Relaxed structures: Hf2SnPtSe8

A uniaxial stress strained Hf2SnPtSe8 along [100]. Positive strain is tensile. Indices refer to the conventional cell of the ordered crystal (P2/m). The atoms and the rest of the lattice relaxed, so that the only stress is the imposed one.

Hf2SnPtSe8 (P2/m), relaxed in rVV10:
{"group": "P2/m", "cell": {"a": 6.631, "b": 3.825, "c": 12.002, "beta": 90.35}, "sites": [["Hf", "1a", 0, 0, 0], ["Hf", "1h", 0.5, 0.5, 0.5], ["Pt", "1c", 0, 0, 0.5], ["Se", "2m", 0.3212, 0, 0.3728], ["Se", "2m", 0.3234, 0, 0.8625], ["Se", "2n", 0.1509, 0.5, 0.621], ["Se", "2n", 0.1581, 0.5, 0.1327], ["Sn", "1e", 0.5, 0.5, 0]]}

Hf2SnPtSe8 (P2/m), relaxed in r2SCAN+rVV10:
{"group": "P2/m", "cell": {"a": 6.466, "b": 3.756, "c": 12.264, "beta": 90.77}, "sites": [["Hf", "1a", 0, 0, 0], ["Hf", "1h", 0.5, 0.5, 0.5], ["Pt", "1c", 0, 0, 0.5], ["Se", "2m", 0.3177, 0, 0.3767], ["Se", "2m", 0.3296, 0, 0.8688], ["Se", "2n", 0.1491, 0.5, 0.6167], ["Se", "2n", 0.1623, 0.5, 0.1288], ["Sn", "1e", 0.5, 0.5, 0]]}

Hf2SnPtSe8 (P2/m), relaxed in HSE06+D3(BJ):
{"group": "P2/m", "cell": {"a": 6.36, "b": 3.715, "c": 11.817, "beta": 90.83}, "sites": [["Hf", "1a", 0, 0, 0], ["Hf", "1h", 0.5, 0.5, 0.5], ["Pt", "1c", 0, 0, 0.5], ["Se", "2m", 0.3174, 0, 0.3716], ["Se", "2m", 0.3322, 0, 0.8634], ["Se", "2n", 0.1476, 0.5, 0.6214], ["Se", "2n", 0.1632, 0.5, 0.134], ["Sn", "1e", 0.5, 0.5, 0]]}

Hf2SnPtSe8 (P2/m), -2.4% uniaxial strain along [100], relaxed in r2SCAN+D3(BJ):
{"group": "P2/m", "cell": {"a": 6.31, "b": 3.771, "c": 12.406, "beta": 91.54}, "sites": [["Hf", "1a", 0, 0, 0], ["Hf", "1h", 0.5, 0.5, 0.5], ["Pt", "1c", 0, 0, 0.5], ["Se", "2m", 0.3185, 0, 0.3762], ["Se", "2m", 0.3285, 0, 0.869], ["Se", "2n", 0.149, 0.5, 0.617], ["Se", "2n", 0.1638, 0.5, 0.1285], ["Sn", "1e", 0.5, 0.5, 0]]}

Hf2SnPtSe8 (P2/m), -2.4% uniaxial strain along [100], relaxed in rVV10:
{"group": "P2/m", "cell": {"a": 6.472, "b": 3.843, "c": 12.15, "beta": 91.07}, "sites": [["Hf", "1a", 0, 0, 0], ["Hf", "1h", 0.5, 0.5, 0.5], ["Pt", "1c", 0, 0, 0.5], ["Se", "2m", 0.322, 0, 0.3724], ["Se", "2m", 0.3231, 0, 0.8626], ["Se", "2n", 0.1504, 0.5, 0.6214], ["Se", "2n", 0.1593, 0.5, 0.1324], ["Sn", "1e", 0.5, 0.5, 0]]}

Hf2SnPtSe8 (P2/m), -2.4% uniaxial strain along [100], relaxed in r2SCAN+rVV10:
{"group": "P2/m", "cell": {"a": 6.312, "b": 3.772, "c": 12.425, "beta": 91.57}, "sites": [["Hf", "1a", 0, 0, 0], ["Hf", "1h", 0.5, 0.5, 0.5], ["Pt", "1c", 0, 0, 0.5], ["Se", "2m", 0.3183, 0, 0.3763], ["Se", "2m", 0.3282, 0, 0.869], ["Se", "2n", 0.149, 0.5, 0.6169], ["Se", "2n", 0.1639, 0.5, 0.1284], ["Sn", "1e", 0.5, 0.5, 0]]}

Hf2SnPtSe8 (P2/m), -2.4% uniaxial strain along [100], relaxed in HSE06+D3(BJ):
{"group": "P2/m", "cell": {"a": 6.208, "b": 3.731, "c": 11.931, "beta": 91.58}, "sites": [["Hf", "1a", 0, 0, 0], ["Hf", "1h", 0.5, 0.5, 0.5], ["Pt", "1c", 0, 0, 0.5], ["Se", "2m", 0.3182, 0, 0.3708], ["Se", "2m", 0.3306, 0, 0.8631], ["Se", "2n", 0.1473, 0.5, 0.622], ["Se", "2n", 0.1644, 0.5, 0.134], ["Sn", "1e", 0.5, 0.5, 0]]}

Hf2SnPtSe8 (P2/m), -1.2% uniaxial strain along [100], relaxed in r2SCAN+D3(BJ):
{"group": "P2/m", "cell": {"a": 6.388, "b": 3.762, "c": 12.339, "beta": 91.14}, "sites": [["Hf", "1a", 0, 0, 0], ["Hf", "1h", 0.5, 0.5, 0.5], ["Pt", "1c", 0, 0, 0.5], ["Se", "2m", 0.3182, 0, 0.3766], ["Se", "2m", 0.3293, 0, 0.8691], ["Se", "2n", 0.1491, 0.5, 0.6168], ["Se", "2n", 0.1631, 0.5, 0.1285], ["Sn", "1e", 0.5, 0.5, 0]]}

Hf2SnPtSe8 (P2/m), -1.2% uniaxial strain along [100], relaxed in rVV10:
{"group": "P2/m", "cell": {"a": 6.551, "b": 3.834, "c": 12.072, "beta": 90.69}, "sites": [["Hf", "1a", 0, 0, 0], ["Hf", "1h", 0.5, 0.5, 0.5], ["Pt", "1c", 0, 0, 0.5], ["Se", "2m", 0.3217, 0, 0.3726], ["Se", "2m", 0.3234, 0, 0.8625], ["Se", "2n", 0.1506, 0.5, 0.6212], ["Se", "2n", 0.1586, 0.5, 0.1326], ["Sn", "1e", 0.5, 0.5, 0]]}

Hf2SnPtSe8 (P2/m), -1.2% uniaxial strain along [100], relaxed in r2SCAN+rVV10:
{"group": "P2/m", "cell": {"a": 6.389, "b": 3.763, "c": 12.355, "beta": 91.14}, "sites": [["Hf", "1a", 0, 0, 0], ["Hf", "1h", 0.5, 0.5, 0.5], ["Pt", "1c", 0, 0, 0.5], ["Se", "2m", 0.3181, 0, 0.3766], ["Se", "2m", 0.3291, 0, 0.869], ["Se", "2n", 0.149, 0.5, 0.6167], ["Se", "2n", 0.163, 0.5, 0.1285], ["Sn", "1e", 0.5, 0.5, 0]]}

Hf2SnPtSe8 (P2/m), -1.2% uniaxial strain along [100], relaxed in HSE06+D3(BJ):
{"group": "P2/m", "cell": {"a": 6.284, "b": 3.722, "c": 11.882, "beta": 91.18}, "sites": [["Hf", "1a", 0, 0, 0], ["Hf", "1h", 0.5, 0.5, 0.5], ["Pt", "1c", 0, 0, 0.5], ["Se", "2m", 0.3179, 0, 0.3712], ["Se", "2m", 0.3316, 0, 0.8634], ["Se", "2n", 0.1473, 0.5, 0.6216], ["Se", "2n", 0.1637, 0.5, 0.134], ["Sn", "1e", 0.5, 0.5, 0]]}

Hf2SnPtSe8 (P2/m), +1.2% uniaxial strain along [100], relaxed in r2SCAN+D3(BJ):
{"group": "P2/m", "cell": {"a": 6.542, "b": 3.748, "c": 12.172, "beta": 90.41}, "sites": [["Hf", "1a", 0, 0, 0], ["Hf", "1h", 0.5, 0.5, 0.5], ["Pt", "1c", 0, 0, 0.5], ["Se", "2m", 0.3175, 0, 0.3771], ["Se", "2m", 0.3302, 0, 0.8688], ["Se", "2n", 0.1494, 0.5, 0.6166], ["Se", "2n", 0.1617, 0.5, 0.1289], ["Sn", "1e", 0.5, 0.5, 0]]}

Hf2SnPtSe8 (P2/m), +1.2% uniaxial strain along [100], relaxed in rVV10:
{"group": "P2/m", "cell": {"a": 6.71, "b": 3.815, "c": 11.937, "beta": 90.02}, "sites": [["Hf", "1a", 0, 0, 0], ["Hf", "1h", 0.5, 0.5, 0.5], ["Pt", "1c", 0, 0, 0.5], ["Se", "2m", 0.3208, 0, 0.3732], ["Se", "2m", 0.3232, 0, 0.8624], ["Se", "2n", 0.1513, 0.5, 0.6208], ["Se", "2n", 0.1576, 0.5, 0.1329], ["Sn", "1e", 0.5, 0.5, 0]]}

Hf2SnPtSe8 (P2/m), +1.2% uniaxial strain along [100], relaxed in r2SCAN+rVV10:
{"group": "P2/m", "cell": {"a": 6.544, "b": 3.749, "c": 12.185, "beta": 90.41}, "sites": [["Hf", "1a", 0, 0, 0], ["Hf", "1h", 0.5, 0.5, 0.5], ["Pt", "1c", 0, 0, 0.5], ["Se", "2m", 0.3174, 0, 0.377], ["Se", "2m", 0.33, 0, 0.8687], ["Se", "2n", 0.1492, 0.5, 0.6166], ["Se", "2n", 0.1617, 0.5, 0.1289], ["Sn", "1e", 0.5, 0.5, 0]]}

Hf2SnPtSe8 (P2/m), +1.2% uniaxial strain along [100], relaxed in HSE06+D3(BJ):
{"group": "P2/m", "cell": {"a": 6.437, "b": 3.708, "c": 11.743, "beta": 90.44}, "sites": [["Hf", "1a", 0, 0, 0], ["Hf", "1h", 0.5, 0.5, 0.5], ["Pt", "1c", 0, 0, 0.5], ["Se", "2m", 0.3171, 0, 0.3719], ["Se", "2m", 0.3325, 0, 0.8633], ["Se", "2n", 0.1477, 0.5, 0.6213], ["Se", "2n", 0.1626, 0.5, 0.1341], ["Sn", "1e", 0.5, 0.5, 0]]}

Hf2SnPtSe8 (P2/m), +2.4% uniaxial strain along [100], relaxed in r2SCAN+D3(BJ):
{"group": "P2/m", "cell": {"a": 6.62, "b": 3.741, "c": 12.106, "beta": 90.13}, "sites": [["Hf", "1a", 0, 0, 0], ["Hf", "1h", 0.5, 0.5, 0.5], ["Pt", "1c", 0, 0, 0.5], ["Se", "2m", 0.317, 0, 0.3775], ["Se", "2m", 0.3305, 0, 0.8688], ["Se", "2n", 0.1497, 0.5, 0.6164], ["Se", "2n", 0.1612, 0.5, 0.1289], ["Sn", "1e", 0.5, 0.5, 0]]}

Hf2SnPtSe8 (P2/m), +2.4% uniaxial strain along [100], relaxed in rVV10:
{"group": "P2/m", "cell": {"a": 6.79, "b": 3.807, "c": 11.874, "beta": 90.27}, "sites": [["Hf", "1a", 0, 0, 0], ["Hf", "1h", 0.5, 0.5, 0.5], ["Pt", "1c", 0, 0, 0.5], ["Se", "2m", 0.3203, 0, 0.6265], ["Se", "2m", 0.3233, 0, 0.1376], ["Se", "2n", 0.1516, 0.5, 0.3794], ["Se", "2n", 0.1571, 0.5, 0.867], ["Sn", "1e", 0.5, 0.5, 0]]}

Hf2SnPtSe8 (P2/m), +2.4% uniaxial strain along [100], relaxed in r2SCAN+rVV10:
{"group": "P2/m", "cell": {"a": 6.621, "b": 3.742, "c": 12.119, "beta": 90.12}, "sites": [["Hf", "1a", 0, 0, 0], ["Hf", "1h", 0.5, 0.5, 0.5], ["Pt", "1c", 0, 0, 0.5], ["Se", "2m", 0.3169, 0, 0.3775], ["Se", "2m", 0.3305, 0, 0.8687], ["Se", "2n", 0.1495, 0.5, 0.6164], ["Se", "2n", 0.1612, 0.5, 0.1289], ["Sn", "1e", 0.5, 0.5, 0]]}

Hf2SnPtSe8 (P2/m), +2.4% uniaxial strain along [100], relaxed in HSE06+D3(BJ):
{"group": "P2/m", "cell": {"a": 6.513, "b": 3.702, "c": 11.667, "beta": 90.1}, "sites": [["Hf", "1a", 0, 0, 0], ["Hf", "1h", 0.5, 0.5, 0.5], ["Pt", "1c", 0, 0, 0.5], ["Se", "2m", 0.3167, 0, 0.3722], ["Se", "2m", 0.3326, 0, 0.8632], ["Se", "2n", 0.1479, 0.5, 0.6211], ["Se", "2n", 0.1621, 0.5, 0.1341], ["Sn", "1e", 0.5, 0.5, 0]]}

Hf2SnPtSe8 (P2/m), +2.4% uniaxial strain along [100], other dimensions held, relaxed in r2SCAN+D3(BJ):
{"group": "P2/m", "cell": {"a": 6.62, "b": 3.755, "c": 12.248, "beta": 90.79}, "sites": [["Hf", "1a", 0, 0, 0], ["Hf", "1h", 0.5, 0.5, 0.5], ["Pt", "1c", 0, 0, 0.5], ["Se", "2m", 0.3146, 0, 0.379], ["Se", "2m", 0.3283, 0, 0.8705], ["Se", "2n", 0.1515, 0.5, 0.615], ["Se", "2n", 0.1633, 0.5, 0.1275], ["Sn", "1e", 0.5, 0.5, 0]]}

Hf2SnPtSe8 (P2/m), +2.4% uniaxial strain along [100], other dimensions held, relaxed in rVV10:
{"group": "P2/m", "cell": {"a": 6.79, "b": 3.825, "c": 12.0, "beta": 90.36}, "sites": [["Hf", "1a", 0, 0, 0], ["Hf", "1h", 0.5, 0.5, 0.5], ["Pt", "1c", 0, 0, 0.5], ["Se", "2m", 0.3181, 0, 0.375], ["Se", "2m", 0.3213, 0, 0.8641], ["Se", "2n", 0.1532, 0.5, 0.6193], ["Se", "2n", 0.1588, 0.5, 0.1317], ["Sn", "1e", 0.5, 0.5, 0]]}

Hf2SnPtSe8 (P2/m), +2.4% uniaxial strain along [100], other dimensions held, relaxed in r2SCAN+rVV10:
{"group": "P2/m", "cell": {"a": 6.622, "b": 3.756, "c": 12.263, "beta": 90.78}, "sites": [["Hf", "1a", 0, 0, 0], ["Hf", "1h", 0.5, 0.5, 0.5], ["Pt", "1c", 0, 0, 0.5], ["Se", "2m", 0.3145, 0, 0.379], ["Se", "2m", 0.3282, 0, 0.8704], ["Se", "2n", 0.1513, 0.5, 0.6149], ["Se", "2n", 0.1633, 0.5, 0.1275], ["Sn", "1e", 0.5, 0.5, 0]]}

Hf2SnPtSe8 (P2/m), +2.4% uniaxial strain along [100], other dimensions held, relaxed in HSE06+D3(BJ):
{"group": "P2/m", "cell": {"a": 6.513, "b": 3.715, "c": 11.818, "beta": 90.82}, "sites": [["Hf", "1a", 0, 0, 0], ["Hf", "1h", 0.5, 0.5, 0.5], ["Pt", "1c", 0, 0, 0.5], ["Se", "2m", 0.3141, 0, 0.3738], ["Se", "2m", 0.3308, 0, 0.8651], ["Se", "2n", 0.1498, 0.5, 0.6196], ["Se", "2n", 0.1641, 0.5, 0.1327], ["Sn", "1e", 0.5, 0.5, 0]]}
